Relaxed structures: HfWO5

In HfWO5, one W atom in 4 was replaced by Nb, Mo or Ta. All runs used one cell of 28 atoms, in which the atoms and the lattice relaxed.

Nb substituting for W in HfWO5 (Pmma), 1 in 4, relaxed in PBEsol (VASP):
{"group": "C2/m", "cell": {"a": 12.48, "b": 7.675, "c": 7.398, "beta": 91.72}, "sites": [["Hf", "4i", 0.2287, 0.5, 0.2348], ["Hf", "4i", 0.2307, 0, 0.2335], ["Nb", "2b", 0, 0.5, 0], ["O", "4g", 0, 0.2449, 0], ["O", "4h", 0, 0.2496, 0.5], ["O", "4i", 0.0467, 0, 0.2517], ["O", "4i", 0.0486, 0.5, 0.2555], ["O", "4i", 0.1447, 0, 0.5748], ["O", "4i", 0.145, 0.5, 0.5762], ["O", "4i", 0.1498, 0, 0.9525], ["O", "4i", 0.1546, 0.5, 0.9591], ["O", "8j", 0.2072, 0.2495, 0.2747], ["W", "2a", 0, 0, 0], ["W", "2c", 0, 0, 0.5], ["W", "2d", 0, 0.5, 0.5]]}

Mo substituting for W in HfWO5 (Pmma), 1 in 4, relaxed in PBEsol (VASP):
{"group": "C2/m", "cell": {"a": 12.403, "b": 7.642, "c": 7.358, "beta": 90.22}, "sites": [["Hf", "4i", 0.23, 0.5, 0.2477], ["Hf", "4i", 0.2305, 0, 0.2494], ["Mo", "2d", 0, 0.5, 0.5], ["O", "4g", 0, 0.2497, 0], ["O", "4h", 0, 0.2505, 0.5], ["O", "4i", 0.0425, 0, 0.2501], ["O", "4i", 0.0427, 0.5, 0.2499], ["O", "4i", 0.1473, 0.5, 0.5579], ["O", "4i", 0.1492, 0, 0.5563], ["O", "4i", 0.1494, 0, 0.9464], ["O", "4i", 0.1494, 0.5, 0.9461], ["O", "8j", 0.1993, 0.2499, 0.2533], ["W", "2a", 0, 0, 0], ["W", "2b", 0, 0.5, 0], ["W", "2c", 0, 0, 0.5]]}

Ta substituting for W in HfWO5 (Pmma), 1 in 4, relaxed in PBEsol (VASP):
{"group": "C2/m", "cell": {"a": 12.489, "b": 7.677, "c": 7.4, "beta": 91.72}, "sites": [["Hf", "4i", 0.2291, 0.5, 0.2345], ["Hf", "4i", 0.2306, 0, 0.2335], ["O", "4g", 0, 0.2444, 0], ["O", "4h", 0, 0.2496, 0.5], ["O", "4i", 0.0466, 0, 0.2518], ["O", "4i", 0.0489, 0.5, 0.2557], ["O", "4i", 0.1446, 0, 0.5747], ["O", "4i", 0.1447, 0.5, 0.5767], ["O", "4i", 0.1497, 0, 0.9527], ["O", "4i", 0.155, 0.5, 0.9591], ["O", "8j", 0.2075, 0.2496, 0.2749], ["Ta", "2b", 0, 0.5, 0], ["W", "2a", 0, 0, 0], ["W", "2c", 0, 0, 0.5], ["W", "2d", 0, 0.5, 0.5]]}
